Relaxed structures: In2PSb

One point defect at a time was put into In2PSb: Sb-on-P antisite; P-on-Sb antisite. The perfect cell has 28 atoms. Its lattice was held, and the atoms relaxed.

A neutral Sb-on-P antisite in In2PSb (R3m), 28-atom cell, relaxed in PBEsol (VASP):
{"group": "R3", "cell": {"a": 11.577, "c": 21.563}, "sites": [["In", "3a", 0, 0, 0.4355], ["In", "3a", 0, 0, 0.9317], ["In", "9b", 0.0446, 0.239, 0.102], ["In", "9b", 0.0502, 0.2385, 0.5885], ["In", "9b", 0.129, 0.7185, 0.4335], ["In", "9b", 0.1438, 0.7131, 0.9189], ["P", "9b", 0.0448, 0.2337, 0.4708], ["P", "9b", 0.1438, 0.7097, 0.8016], ["Sb", "3a", 0, 0, 0.3047], ["Sb", "3a", 0, 0, 0.8036], ["Sb", "9b", 0.0504, 0.2441, 0.9725], ["Sb", "9b", 0.1421, 0.7169, 0.3038]]}

A neutral P-on-Sb antisite in In2PSb (R3m), 28-atom cell, relaxed in PBEsol (VASP):
{"group": "R3", "cell": {"a": 11.577, "c": 21.563}, "sites": [["In", "3a", 0, 0, 0.1408], ["In", "3a", 0, 0, 0.6359], ["In", "9b", 0.046, 0.2372, 0.8157], ["In", "9b", 0.0525, 0.2381, 0.3008], ["In", "9b", 0.1409, 0.7125, 0.1508], ["In", "9b", 0.1558, 0.7095, 0.639], ["P", "3a", 0, 0, 0.0186], ["P", "3a", 0, 0, 0.5178], ["P", "9b", 0.0475, 0.2359, 0.182], ["P", "9b", 0.1448, 0.7126, 0.5198], ["Sb", "9b", 0.0507, 0.2423, 0.6846], ["Sb", "9b", 0.1439, 0.7196, 0.0195]]}
